Computed properties of Y2Au2ZnHg2 (P-1)

Y2Au2ZnHg2 was modelled from Y2Au2Zn3 (C2/m) by replacing 66.7% of the Zn by Hg in an ordered pattern, then rearranging the Hg and Zn atoms into a pattern of space group P-1.

The DFT code relaxed the cell in PBEsol, with the DFT code's soft PAW datasets, plane waves to 420 eV, Gaussian smearing of 0.1 eV. That geometry also served for the hybrid HSE06. A copy was also relaxed with the machine-learned potential PET-MAD-S 1.6.

Computing times, on virtual CPUs of a shared Intel Xeon server
Method | k-points | One run
PBEsol | 6×5×4 | 3.4 min on 2 CPUs
r2SCAN | 6×5×4 | 2.5 min on 2 CPUs
HSE06 | 6×5×4 | 3.7 min on 12 CPUs
PET-MAD-S 1.6 | n/a | under 1 s on 1 CPU
One run is the wall time to compute the 14-atom cell from scratch, at fixed geometry with those k-points, plus any analysis of its bands, orbitals and charges, which differs between methods.

HSE06 tends to make a metal's bands too wide and its moments too large, so a GGA is often nearer to measurement. The density of states is a broadened average over interpolated bands, and can be 20% or more from the value at the Fermi level itself.

data_Y2Au2ZnHg2
_symmetry_space_group_name_H-M 'P-1'
_symmetry_Int_Tables_number 2
_cell_length_a 5.417
_cell_length_b 7.548
_cell_length_c 8.212
_cell_angle_alpha 64.35
_cell_angle_beta 89.19
_cell_angle_gamma 76.84
loop_
_atom_site_label
_atom_site_fract_x
_atom_site_fract_y
_atom_site_fract_z
Hg1 0.5 0 0
Hg2 0 0.5 0.5
Hg3 0.4244 0.267 0.1697
Zn1 0.0264 0.2285 0.3498
Y1 0.0765 0.7093 0.0689
Y2 0.5624 0.2091 0.5698
Au1 0.6206 0.5514 0.2251
Au2 0.097 0.0506 0.7157

Property | Method and value
Formation energy (eV/atom) | PBEsol gives −0.604, PET-MAD-S 1.6 gives −0.599
Volume per atom (Å³) | PBEsol gives 20.96, PET-MAD-S 1.6 gives 21.67
Bulk modulus (GPa) | PET-MAD-S 1.6 gives 80
Density of states within 0.4 eV of E_F (states/eV per atom) | PBEsol gives 0.51, HSE06 gives 0.40

It has no band gap in PBEsol. It has none in HSE06 either.

At 0 K, r2SCAN in a DFT program finds no imaginary vibration at the zone centre. In PBEsol another ordering, of space group P-1, lies 8 meV/atom lower.